Relaxed structures: Mn2CoAl

In Mn2CoAl, one Co atom in 8 was replaced by Li, Si or In. All runs used one cell of 32 atoms, in which the atoms and the lattice relaxed.

Li substituting for Co in Mn2CoAl (F-43m), 1 in 8, spin-polarized, relaxed in r2SCAN:
{"group": "F-43m", "cell": {"a": 11.92}, "sites": [["Al", "16e", 0.1217, 0.1217, 0.8783], ["Al", "16e", 0.1255, 0.1255, 0.3745], ["Co", "4c", 0.25, 0.25, 0.25], ["Co", "24f", 0, 0, 0.2505], ["Li", "4d", 0.25, 0.25, 0.75], ["Mn", "4a", 0, 0, 0], ["Mn", "4b", 0, 0, 0.5], ["Mn", "16e", 0.1221, 0.1221, 0.6221], ["Mn", "16e", 0.1252, 0.1252, 0.1252], ["Mn", "24g", 0.0013, 0.25, 0.25]]}

Li substituting for Co in Mn2CoAl (F-43m), 1 in 8, spin-polarized, relaxed in PBEsol (doubtful):
{"group": "F-43m", "cell": {"a": 11.31}, "sites": [["Al", "16e", 0.1245, 0.1245, 0.8755], ["Al", "16e", 0.1252, 0.1252, 0.3748], ["Co", "4c", 0.25, 0.25, 0.25], ["Co", "24f", 0, 0, 0.2504], ["Li", "4d", 0.25, 0.25, 0.75], ["Mn", "4a", 0, 0, 0], ["Mn", "4b", 0, 0, 0.5], ["Mn", "16e", 0.1249, 0.1249, 0.1249], ["Mn", "16e", 0.1265, 0.1265, 0.6265], ["Mn", "24g", 0.0007, 0.25, 0.25]]}

Li substituting for Co in Mn2CoAl (F-43m), 1 in 8, spin-polarized, relaxed in r2SCAN+rVV10:
{"group": "F-43m", "cell": {"a": 11.887}, "sites": [["Al", "16e", 0.1217, 0.1217, 0.8783], ["Al", "16e", 0.1256, 0.1256, 0.3744], ["Co", "4c", 0.25, 0.25, 0.25], ["Co", "24f", 0, 0, 0.2506], ["Li", "4d", 0.25, 0.25, 0.75], ["Mn", "4a", 0, 0, 0], ["Mn", "4b", 0, 0, 0.5], ["Mn", "16e", 0.1221, 0.1221, 0.6221], ["Mn", "16e", 0.1254, 0.1254, 0.1254], ["Mn", "24g", 0.001, 0.25, 0.25]]}

Si substituting for Co in Mn2CoAl (F-43m), 1 in 8, spin-polarized, relaxed in r2SCAN:
{"group": "F-43m", "cell": {"a": 11.965}, "sites": [["Al", "16e", 0.1195, 0.1195, 0.8805], ["Al", "16e", 0.1252, 0.1252, 0.3748], ["Co", "4c", 0.25, 0.25, 0.25], ["Co", "24f", 0, 0, 0.2493], ["Mn", "4a", 0, 0, 0], ["Mn", "4b", 0, 0, 0.5], ["Mn", "16e", 0.1217, 0.1217, 0.6217], ["Mn", "16e", 0.1257, 0.1257, 0.1257], ["Mn", "24g", 0.0006, 0.25, 0.25], ["Si", "4d", 0.25, 0.25, 0.75]]}

Si substituting for Co in Mn2CoAl (F-43m), 1 in 8, spin-polarized, relaxed in PBEsol (doubtful):
{"group": "F-43m", "cell": {"a": 11.305}, "sites": [["Al", "16e", 0.1205, 0.1205, 0.8795], ["Al", "16e", 0.1251, 0.1251, 0.3749], ["Co", "4c", 0.25, 0.25, 0.25], ["Co", "24f", 0, 0, 0.2507], ["Mn", "4a", 0, 0, 0], ["Mn", "4b", 0, 0, 0.5], ["Mn", "16e", 0.1256, 0.1256, 0.1256], ["Mn", "16e", 0.1258, 0.1258, 0.6258], ["Mn", "24g", 0.0026, 0.25, 0.75], ["Si", "4d", 0.25, 0.25, 0.75]]}

Si substituting for Co in Mn2CoAl (F-43m), 1 in 8, spin-polarized, relaxed in r2SCAN+rVV10:
{"group": "F-43m", "cell": {"a": 11.914}, "sites": [["Al", "16e", 0.1194, 0.1194, 0.8806], ["Al", "16e", 0.1253, 0.1253, 0.3747], ["Co", "4c", 0.25, 0.25, 0.25], ["Co", "24f", 0, 0, 0.2495], ["Mn", "4a", 0, 0, 0], ["Mn", "4b", 0, 0, 0.5], ["Mn", "16e", 0.1216, 0.1216, 0.6216], ["Mn", "16e", 0.1259, 0.1259, 0.1259], ["Mn", "24g", 0.0004, 0.25, 0.75], ["Si", "4d", 0.25, 0.25, 0.75]]}

In substituting for Co in Mn2CoAl (F-43m), 1 in 8, spin-polarized, relaxed in r2SCAN (doubtful):
{"group": "F-43m", "cell": {"a": 12.002}, "sites": [["Al", "16e", 0.1163, 0.1163, 0.8837], ["Al", "16e", 0.1286, 0.1286, 0.3714], ["Co", "4c", 0.25, 0.25, 0.25], ["Co", "24f", 0, 0, 0.2494], ["In", "4d", 0.25, 0.25, 0.75], ["Mn", "4a", 0, 0, 0], ["Mn", "4b", 0, 0, 0.5], ["Mn", "16e", 0.1119, 0.1119, 0.6119], ["Mn", "16e", 0.1273, 0.1273, 0.1273], ["Mn", "24g", 0.0063, 0.25, 0.75]]}

In substituting for Co in Mn2CoAl (F-43m), 1 in 8, spin-polarized, relaxed in PBEsol (doubtful):
{"group": "F-43m", "cell": {"a": 11.429}, "sites": [["Al", "16e", 0.1178, 0.1178, 0.8822], ["Al", "16e", 0.1259, 0.1259, 0.3741], ["Co", "4c", 0.25, 0.25, 0.25], ["Co", "24f", 0, 0, 0.2506], ["In", "4d", 0.25, 0.25, 0.75], ["Mn", "4a", 0, 0, 0], ["Mn", "4b", 0, 0, 0.5], ["Mn", "16e", 0.1198, 0.1198, 0.6198], ["Mn", "16e", 0.1257, 0.1257, 0.1257], ["Mn", "24g", 0.0005, 0.25, 0.25]]}

In substituting for Co in Mn2CoAl (F-43m), 1 in 8, spin-polarized, relaxed in r2SCAN+rVV10:
{"group": "F-43m", "cell": {"a": 11.997}, "sites": [["Al", "16e", 0.1171, 0.1171, 0.8829], ["Al", "16e", 0.126, 0.126, 0.374], ["Co", "4c", 0.25, 0.25, 0.25], ["Co", "24f", 0, 0, 0.2498], ["In", "4d", 0.25, 0.25, 0.75], ["Mn", "4a", 0, 0, 0], ["Mn", "4b", 0, 0, 0.5], ["Mn", "16e", 0.1184, 0.1184, 0.6184], ["Mn", "16e", 0.1261, 0.1261, 0.1261], ["Mn", "24g", 0.0006, 0.25, 0.75]]}
